Relaxed structures: Pb2SbTaO6

In Pb2SbTaO6 at 8 GPa, every Pb atom was replaced by Sr, Sn or Ba. Each began in the structure of Pb2SbTaO6, and the atoms and the lattice relaxed at 8 GPa within its symmetry.

Pb2SbTaO6 (P4/mmm), at 8 GPa, relaxed in PBE (VASP):
{"group": "P4/mmm", "cell": {"a": 4.096, "c": 8.256}, "sites": [["O", "2e", 0, 0.5, 0.5], ["O", "2f", 0, 0.5, 0], ["O", "2h", 0.5, 0.5, 0.2621], ["Pb", "2g", 0, 0, 0.2466], ["Sb", "1c", 0.5, 0.5, 0], ["Ta", "1d", 0.5, 0.5, 0.5]]}

Pb2SbTaO6 (P4/mmm), at 8 GPa, relaxed in r2SCAN (VASP):
{"group": "P4/mmm", "cell": {"a": 4.064, "c": 8.185}, "sites": [["O", "2e", 0, 0.5, 0.5], ["O", "2f", 0, 0.5, 0], ["O", "2h", 0.5, 0.5, 0.2607], ["Pb", "2g", 0, 0, 0.2472], ["Sb", "1c", 0.5, 0.5, 0], ["Ta", "1d", 0.5, 0.5, 0.5]]}

Pb2SbTaO6 (P4/mmm), at 8 GPa, relaxed in PBEsol (SIESTA):
{"group": "P4/mmm", "cell": {"a": 4.07, "c": 8.197}, "sites": [["O", "2e", 0, 0.5, 0.5], ["O", "2f", 0, 0.5, 0], ["O", "2h", 0.5, 0.5, 0.2637], ["Pb", "2g", 0, 0, 0.2471], ["Sb", "1c", 0.5, 0.5, 0], ["Ta", "1d", 0.5, 0.5, 0.5]]}

Sr2SbTaO6 (P4/mmm), at 8 GPa, relaxed in PBE (VASP):
{"group": "P4/mmm", "cell": {"a": 4.114, "c": 8.267}, "sites": [["O", "2e", 0, 0.5, 0.5], ["O", "2f", 0, 0.5, 0], ["O", "2h", 0.5, 0.5, 0.2652], ["Sb", "1c", 0.5, 0.5, 0], ["Sr", "2g", 0, 0, 0.246], ["Ta", "1d", 0.5, 0.5, 0.5]]}

Sr2SbTaO6 (P4/mmm), at 8 GPa, relaxed in r2SCAN (VASP):
{"group": "P4/mmm", "cell": {"a": 4.078, "c": 8.185}, "sites": [["O", "2e", 0, 0.5, 0.5], ["O", "2f", 0, 0.5, 0], ["O", "2h", 0.5, 0.5, 0.2628], ["Sb", "1c", 0.5, 0.5, 0], ["Sr", "2g", 0, 0, 0.2488], ["Ta", "1d", 0.5, 0.5, 0.5]]}

Sr2SbTaO6 (P4/mmm), at 8 GPa, relaxed in PBEsol (SIESTA):
{"group": "P4/mmm", "cell": {"a": 4.078, "c": 8.188}, "sites": [["O", "2e", 0, 0.5, 0.5], ["O", "2f", 0, 0.5, 0], ["O", "2h", 0.5, 0.5, 0.2651], ["Sb", "1c", 0.5, 0.5, 0], ["Sr", "2g", 0, 0, 0.2471], ["Ta", "1d", 0.5, 0.5, 0.5]]}

Sn2SbTaO6 (P4/mmm), at 8 GPa, relaxed in PBE (VASP):
{"group": "P4/mmm", "cell": {"a": 4.074, "c": 8.204}, "sites": [["O", "2e", 0, 0.5, 0.5], ["O", "2f", 0, 0.5, 0], ["O", "2h", 0.5, 0.5, 0.2605], ["Sb", "1c", 0.5, 0.5, 0], ["Sn", "2g", 0, 0, 0.2472], ["Ta", "1d", 0.5, 0.5, 0.5]]}

Sn2SbTaO6 (P4/mmm), at 8 GPa, relaxed in r2SCAN (VASP):
{"group": "P4/mmm", "cell": {"a": 4.044, "c": 8.135}, "sites": [["O", "2e", 0, 0.5, 0.5], ["O", "2f", 0, 0.5, 0], ["O", "2h", 0.5, 0.5, 0.2593], ["Sb", "1c", 0.5, 0.5, 0], ["Sn", "2g", 0, 0, 0.2482], ["Ta", "1d", 0.5, 0.5, 0.5]]}

Sn2SbTaO6 (P4/mmm), at 8 GPa, relaxed in PBEsol (SIESTA):
{"group": "P4/mmm", "cell": {"a": 4.051, "c": 8.157}, "sites": [["O", "2e", 0, 0.5, 0.5], ["O", "2f", 0, 0.5, 0], ["O", "2h", 0.5, 0.5, 0.2626], ["Sb", "1c", 0.5, 0.5, 0], ["Sn", "2g", 0, 0, 0.2478], ["Ta", "1d", 0.5, 0.5, 0.5]]}

Ba2SbTaO6 (P4/mmm), at 8 GPa, relaxed in PBE (VASP):
{"group": "P4/mmm", "cell": {"a": 4.165, "c": 8.415}, "sites": [["Ba", "2g", 0, 0, 0.2464], ["O", "2e", 0, 0.5, 0.5], ["O", "2f", 0, 0.5, 0], ["O", "2h", 0.5, 0.5, 0.2692], ["Sb", "1c", 0.5, 0.5, 0], ["Ta", "1d", 0.5, 0.5, 0.5]]}

Ba2SbTaO6 (P4/mmm), at 8 GPa, relaxed in r2SCAN (VASP):
{"group": "P4/mmm", "cell": {"a": 4.141, "c": 8.346}, "sites": [["Ba", "2g", 0, 0, 0.2474], ["O", "2e", 0, 0.5, 0.5], ["O", "2f", 0, 0.5, 0], ["O", "2h", 0.5, 0.5, 0.2681], ["Sb", "1c", 0.5, 0.5, 0], ["Ta", "1d", 0.5, 0.5, 0.5]]}

Ba2SbTaO6 (P4/mmm), at 8 GPa, relaxed in PBEsol (SIESTA):
{"group": "P4/mmm", "cell": {"a": 4.136, "c": 8.33}, "sites": [["Ba", "2g", 0, 0, 0.2471], ["O", "2e", 0, 0.5, 0.5], ["O", "2f", 0, 0.5, 0], ["O", "2h", 0.5, 0.5, 0.2692], ["Sb", "1c", 0.5, 0.5, 0], ["Ta", "1d", 0.5, 0.5, 0.5]]}
